Crystal record: Mg3Pd6Ag2Au (C2/m)

This crystal was built from MgPd2Ag (P4/mmm) by replacing 33.3% of the Ag by Au in an ordered pattern.

Structure relaxed by r2SCAN in our DFT code. Relaxed separately: the hybrid HSE06 (our DFT code) and PBEsol (our DFT code).

Computing times, on virtual CPUs of a shared AMD EPYC server
Method | k-points | One run
r2SCAN (our DFT code) | 7×7×5 | 3 min on 1 CPU
r2SCAN (VASP) | 7×7×5 | not given
PBEsol (our DFT code) | 7×7×5 | 1.7 min on 1 CPU
r2SCAN+D3(BJ) (our DFT code) | 7×7×5 | 69 s on 2 CPUs
HSE06 (our DFT code) | 7×7×5 | 2 min on 12 CPUs
One run is the wall time to compute the 12-atom cell from scratch, at fixed geometry with those k-points, plus any analysis of its bands, orbitals and charges, which differs between methods.

HSE06 tends to make a metal's bands too wide and its moments too large, so a GGA is often nearer to measurement. The density of states is a broadened average over interpolated bands, and can be 20% or more from the value at the Fermi level itself.

Formation energy (eV/atom): r2SCAN gives −0.480, HSE06 gives −0.598, PBEsol gives −0.470
Volume per atom (Å³): r2SCAN gives 15.82, HSE06 gives 15.98, PBEsol gives 15.49
Bulk modulus (GPa): PBEsol gives 138
Density of states within 0.4 eV of E_F (states/eV per atom): r2SCAN gives 0.32, HSE06 gives 0.21, PBEsol gives 0.42
Shear modulus (GPa): PBEsol gives 50
Debye temperature from elasticity (K): PBEsol gives 298

It has no band gap in r2SCAN. It has none in HSE06 either. The force field EAM disagrees on the shear modulus, giving 30 GPa. Local-orbital PBEsol in the program CP2K has no result, as its relaxation didn't settle in 14 steps.

At 0 K, r2SCAN finds no imaginary vibration at the zone centre.

data_Mg3Pd6Ag2Au
_symmetry_space_group_name_H-M 'C2/m'
_symmetry_Int_Tables_number 12
_cell_length_a 9.439
_cell_length_b 5.844
_cell_length_c 6.921
_cell_angle_alpha 90
_cell_angle_beta 95.96
_cell_angle_gamma 90
loop_
_atom_site_label
_atom_site_fract_x
_atom_site_fract_y
_atom_site_fract_z
Mg1 0.1641 0 0.1687
Mg2 0 0.5 0.5
Pd1 0.4147 0.2498 0.1661
Pd2 0.25 0.25 0.5
Au1 0 0 0.5
Ag1 0.6649 0 0.1656